Computed properties of NiAuTe (P4/nmm)

This crystal was built from NiCuTe (P4/nmm) by replacing Cu by Au.

r2SCAN: meta-GGA DFT (our DFT code), gave the structure
PBEsol: plane-wave DFT (our DFT code), relaxed for itself

Computing times, on virtual CPUs of a shared AMD EPYC server
Method | k-points | One run
r2SCAN (our DFT code) | 9×9×7 | 55 s on 1 CPU
PBEsol (our DFT code) | 9×9×7 | 38 s on 1 CPU
r2SCAN+rVV10 (our DFT code) | 9×9×7 | 43 s on 1 CPU
HSE06 (our DFT code) | 7×7×6 | 52 s on 4 CPUs
HISS (our DFT code) | 7×7×6 | 53 s on 4 CPUs
PBEsol+DMFT (w2dynamics) | 10×10×8 | not given
One run is the wall time to compute the 6-atom cell from scratch, at fixed geometry with those k-points, plus any analysis of its bands, orbitals and charges, which differs between methods. DMFT's k-points and times are for primitive cells, which can have fewer atoms, and one run covers its bands and all the iterations of its loop.

The properties listed below are for a state with no moment on Ni. The plasma energy is the unscreened one, from the bands' slopes on the Fermi surface, which was sampled on a fine grid of its own, and not on the k-mesh. It is not the plasmon's energy, which is shifted by transitions between bands. Among metals that have been measured, Drude fits to optical data mostly come within 10% of such values for simple and noble metals. They are up to about 40% lower for transition metals and their compounds, and lower still for strongly correlated ones. The mean over directions is a root mean square. Spin-orbit coupling can matter with Au: in tests on metals with 5d elements, it lowered the plasma energy by 5% typically and 17% at most. The resistivity is only the part that phonons cause in a perfect, ordered crystal, by the Boltzmann equation with harmonic phonons and no thermal expansion. In tests, half of 74 compounds measured 1.1 to 2 times r2SCAN's value, or 1.2 to 2.1 times PBEsol's, in part from their defects. A quarter measured more, carbides often several times as much, and a few about a third less than was computed. Spin-orbit coupling is left out, and can matter with Au: in tests with Ta, W, Re, Ir and Pt, leaving it out put the resistivity 4 to 36% low. The mean over directions is the inverse of the mean conductivity, and is near a polycrystal's value.

The crystal is tetragonal (P4/nmm). Its primitive cell in JSON:
{"lattice_angstrom": [[4.3003, 0.0, 0.0], [0.0, 4.3003, 0.0], [0.0, 0.0, 6.0162]], "species": ["Ni", "Ni", "Au", "Au", "Te", "Te"], "fractional": [[0.0, 0.0, 0.0], [0.5, 0.5, 0.0], [0.5, 0.0, 0.2723], [0.0, 0.5, 0.7277], [0.5, 0.0, 0.7405], [0.0, 0.5, 0.2595]]}

Property | Method and value
Formation energy (eV/atom) | r2SCAN gives 0.039, PBEsol gives −0.017
Volume per atom (Å³) | r2SCAN gives 18.54, PBEsol gives 17.97
Resistivity from phonons at 300 K (mean over directions), in μΩ cm | PBEsol gives 40.2
Drude plasma energy (mean over directions), in eV | r2SCAN gives 4.75, PBEsol gives 4.78

It has no band gap in r2SCAN. It has none in HSE06 or HISS either. MS-PBEl in the program VASP has no result, as its relaxation didn't settle in 14 steps. Dynamical mean-field theory (PBEsol+DMFT in w2dynamics; U = 8.5 eV and J = 0.93 eV on Ni d; a static U of 2 eV on Te p) describes the paramagnet at 600 K. Such results depend on U and J, and some true Mott insulators stay metals. The paramagnet is a Fermi liquid. It has a mass enhancement of 1.4 and no large unscreened d moment.

At 0 K, r2SCAN finds an imaginary vibration in a supercell of 108 atoms, which may only come from too few k-points, though PBEsol finds no imaginary vibration in a supercell of 108 atoms. In r2SCAN it is unstable against its elements.